Relaxed structures: WSeTe

Biaxial strain was applied to a sheet of WSeTe in its plane. Positive strain is tensile. Only the atoms relaxed in the strained cells.

A sheet of WSeTe, +1.2% biaxial strain in its plane, relaxed in r2SCAN (VASP):
3
Lattice="3.477 0 0 -1.7385 3.0112 0 0 0 16.5136" pbc="T T F"
Te 0 2.007 6.542
W 1.739 1.004 8.378
Se 0 2.007 9.973

A sheet of WSeTe, +1.2% biaxial strain in its plane, relaxed in PBEsol (VASP):
3
Lattice="3.4234 0 0 -1.7117 2.9648 0 0 0 16.5136" pbc="T T F"
Te 0 1.977 6.527
W 1.712 0.988 8.38
Se 0 1.977 9.987

A sheet of WSeTe, +1.2% biaxial strain in its plane, relaxed in LDA (GPAW):
3
Lattice="3.3914 0 0 -1.6957 2.937 0 0 0 16.5136" pbc="T T F"
Te 0 1.958 6.541
W 1.696 0.979 8.378
Se 0 1.958 9.975

A sheet of WSeTe, +1.2% biaxial strain in its plane, relaxed in rev-vdW-DF2 (CP2K):
3
Lattice="3.4744 0 0 -1.7372 3.009 0 0 0 16.5136" pbc="T T F"
Te 0 2.006 6.513
W 1.737 1.003 8.383
Se 0 2.006 9.997

A sheet of WSeTe, +2.4% biaxial strain in its plane, relaxed in r2SCAN (VASP):
3
Lattice="3.5182 0 0 -1.7591 3.0469 0 0 0 16.5136" pbc="T T F"
Te 0 2.031 6.557
W 1.759 1.016 8.378
Se 0 2.031 9.959

A sheet of WSeTe, +2.4% biaxial strain in its plane, relaxed in PBEsol (VASP):
3
Lattice="3.464 0 0 -1.732 2.9999 0 0 0 16.5136" pbc="T T F"
Te 0 2 6.543
W 1.732 1 8.38
Se 0 2 9.971

A sheet of WSeTe, +2.4% biaxial strain in its plane, relaxed in LDA (GPAW):
3
Lattice="3.4316 0 0 -1.7158 2.9719 0 0 0 16.5136" pbc="T T F"
Te 0 1.981 6.557
W 1.716 0.991 8.378
Se 0 1.981 9.959

A sheet of WSeTe, +2.4% biaxial strain in its plane, relaxed in rev-vdW-DF2 (CP2K):
3
Lattice="3.5156 0 0 -1.7578 3.0446 0 0 0 16.5136" pbc="T T F"
Te 0 2.03 6.529
W 1.758 1.015 8.383
Se 0 2.03 9.982

A sheet of WSeTe, +4.8% biaxial strain in its plane, relaxed in r2SCAN (VASP):
3
Lattice="3.6007 0 0 -1.8004 3.1183 0 0 0 16.5136" pbc="T T F"
Te 0 2.079 6.586
W 1.8 1.039 8.376
Se 0 2.079 9.932

A sheet of WSeTe, +4.8% biaxial strain in its plane, relaxed in PBEsol (VASP):
3
Lattice="3.5452 0 0 -1.7726 3.0702 0 0 0 16.5136" pbc="T T F"
Te 0 2.047 6.573
W 1.773 1.023 8.378
Se 0 2.047 9.942

A sheet of WSeTe, +4.8% biaxial strain in its plane, relaxed in LDA (GPAW):
3
Lattice="3.512 0 0 -1.756 3.0415 0 0 0 16.5136" pbc="T T F"
Te 0 2.028 6.587
W 1.756 1.014 8.377
Se 0 2.028 9.93

A sheet of WSeTe, +4.8% biaxial strain in its plane, relaxed in rev-vdW-DF2 (CP2K):
3
Lattice="3.598 0 0 -1.799 3.116 0 0 0 16.5136" pbc="T T F"
Te 0 2.077 6.558
W 1.799 1.039 8.381
Se 0 2.077 9.954
